Relaxed structures: Pb2HfTiO6

In Pb2HfTiO6 at 5 GPa, every Ti atom was replaced by Zr or Sn. Each began in the structure of Pb2HfTiO6, and the atoms and the lattice relaxed at 5 GPa within its symmetry.

Pb2HfTiO6 (P4/mmm), at 5 GPa, relaxed in PBE (VASP):
{"group": "P4/mmm", "cell": {"a": 4.044, "c": 8.003}, "sites": [["Hf", "1c", 0.5, 0.5, 0], ["O", "2e", 0, 0.5, 0.5], ["O", "2f", 0, 0.5, 0], ["O", "2h", 0.5, 0.5, 0.2604], ["Pb", "2g", 0, 0, 0.2615], ["Ti", "1d", 0.5, 0.5, 0.5]]}

Pb2HfZrO6 (P4/mmm), at 5 GPa, relaxed in PBE (VASP):
{"group": "P4/mmm", "cell": {"a": 4.129, "c": 8.261}, "sites": [["Hf", "1c", 0.5, 0.5, 0], ["O", "2e", 0, 0.5, 0.5], ["O", "2f", 0, 0.5, 0], ["O", "2h", 0.5, 0.5, 0.2484], ["Pb", "2g", 0, 0, 0.2488], ["Zr", "1d", 0.5, 0.5, 0.5]]}

Pb2HfSnO6 (P4/mmm), at 5 GPa, relaxed in PBE (VASP):
{"group": "P4/mmm", "cell": {"a": 4.11, "c": 8.149}, "sites": [["Hf", "1c", 0.5, 0.5, 0], ["O", "2e", 0, 0.5, 0.5], ["O", "2f", 0, 0.5, 0], ["O", "2h", 0.5, 0.5, 0.2514], ["Pb", "2g", 0, 0, 0.2522], ["Sn", "1d", 0.5, 0.5, 0.5]]}
